Relaxed structures: VPt2Se4Te2

In VPt2Se4Te2, every V atom was replaced by Ti, Nb or Ta. Each began in the structure of VPt2Se4Te2, and the atoms and the lattice relaxed within its symmetry.

VPt2Se4Te2 (C2/m), spin-polarized, relaxed in PBEsol (GPAW):
{"group": "C2/m", "cell": {"a": 6.635, "b": 11.153, "c": 5.312, "beta": 93.0}, "sites": [["Pt", "4g", 0, 0.3297, 0], ["Se", "8j", 0.1836, 0.1617, 0.2459], ["Te", "4i", 0.179, 0.5, 0.2806], ["V", "2a", 0, 0, 0]]}

VPt2Se4Te2 (C2/m), spin-polarized, relaxed in LDA (SIESTA):
{"group": "C2/m", "cell": {"a": 6.537, "b": 11.115, "c": 5.364, "beta": 92.65}, "sites": [["Pt", "4g", 0, 0.3301, 0], ["Se", "8j", 0.1791, 0.1619, 0.2493], ["Te", "4i", 0.18, 0.5, 0.2851], ["V", "2a", 0, 0, 0]]}

NbPt2Se4Te2 (C2/m), unstable to distortion according to a learned potential, relaxed in LDA (SIESTA):
{"group": "C2/m", "cell": {"a": 6.582, "b": 11.067, "c": 5.667, "beta": 95.31}, "sites": [["Nb", "2a", 0, 0, 0], ["Pt", "4g", 0, 0.3302, 0], ["Se", "8j", 0.196, 0.1664, 0.2482], ["Te", "4i", 0.1809, 0.5, 0.2869]]}

TaPt2Se4Te2 (C2/m), unstable to distortion according to a learned potential, relaxed in LDA (SIESTA):
{"group": "C2/m", "cell": {"a": 6.509, "b": 11.065, "c": 5.729, "beta": 95.3}, "sites": [["Pt", "4g", 0, 0.3312, 0], ["Se", "8j", 0.1927, 0.1659, 0.2472], ["Ta", "2a", 0, 0, 0], ["Te", "4i", 0.1827, 0.5, 0.2876]]}

TaPt2Se4Te2 (C2/m), held on the lattice of VPt2Se4Te2, relaxed in PBEsol (GPAW):
{"group": "C2/m", "cell": {"a": 6.635, "b": 11.153, "c": 5.312, "beta": 93.01}, "sites": [["Pt", "4g", 0, 0.33, 0], ["Se", "8j", 0.1863, 0.1644, 0.257], ["Ta", "2a", 0, 0, 0], ["Te", "4i", 0.1728, 0.5, 0.2921]]}

TaPt2Se4Te2 (C2/m), held on the lattice of VPt2Se4Te2, relaxed in LDA (SIESTA):
{"group": "C2/m", "cell": {"a": 6.537, "b": 11.115, "c": 5.364, "beta": 92.67}, "sites": [["Pt", "4g", 0, 0.3307, 0], ["Se", "8j", 0.1819, 0.1651, 0.2596], ["Ta", "2a", 0, 0, 0], ["Te", "4i", 0.1746, 0.5, 0.2952]]}
